Relaxed structures: GaSbP6

Biaxial strain was applied to GaSbP6 in the (0001) plane. Positive strain is tensile. Indices refer to the conventional cell of the ordered crystal (R3m). The atoms and the rest of the lattice relaxed, so that the only stress is the imposed one.

GaSbP6 (R3m), -2% biaxial strain in the (0001) plane, relaxed in PBEsol (VASP):
{"group": "R3m", "cell": {"a": 7.122, "c": 10.108}, "sites": [["Ga", "3a", 0, 0, 0.7355], ["P", "9b", 0.0253, 0.5127, 0.7224], ["P", "9b", 0.1749, 0.3497, 0.6126], ["Sb", "3a", 0, 0, 0.2597]]}

GaSbP6 (R3m), -1% biaxial strain in the (0001) plane, relaxed in PBEsol (VASP):
{"group": "R3m", "cell": {"a": 7.194, "c": 9.96}, "sites": [["Ga", "3a", 0, 0, 0.7335], ["P", "9b", 0.0274, 0.5137, 0.7232], ["P", "9b", 0.176, 0.3521, 0.6115], ["Sb", "3a", 0, 0, 0.2623]]}

GaSbP6 (R3m), +1% biaxial strain in the (0001) plane, relaxed in PBEsol (VASP):
{"group": "R3m", "cell": {"a": 7.34, "c": 9.705}, "sites": [["Ga", "3a", 0, 0, 0.7319], ["P", "9b", 0.0314, 0.5157, 0.7241], ["P", "9b", 0.178, 0.356, 0.6097], ["Sb", "3a", 0, 0, 0.2667]]}

GaSbP6 (R3m), +2% biaxial strain in the (0001) plane, relaxed in PBEsol (VASP):
{"group": "R3m", "cell": {"a": 7.413, "c": 9.599}, "sites": [["Ga", "3a", 0, 0, 0.7317], ["P", "9b", 0.0335, 0.5167, 0.7242], ["P", "9b", 0.179, 0.3579, 0.6089], ["Sb", "3a", 0, 0, 0.2688]]}

GaSbP6 (R3m), +2% biaxial strain in the (0001) plane, other dimensions held, relaxed in PBEsol (VASP):
{"group": "R3m", "cell": {"a": 7.413, "c": 9.821}, "sites": [["Ga", "3a", 0, 0, 0.7312], ["P", "9b", 0.0327, 0.5163, 0.723], ["P", "9b", 0.179, 0.3579, 0.611], ["Sb", "3a", 0, 0, 0.2667]]}
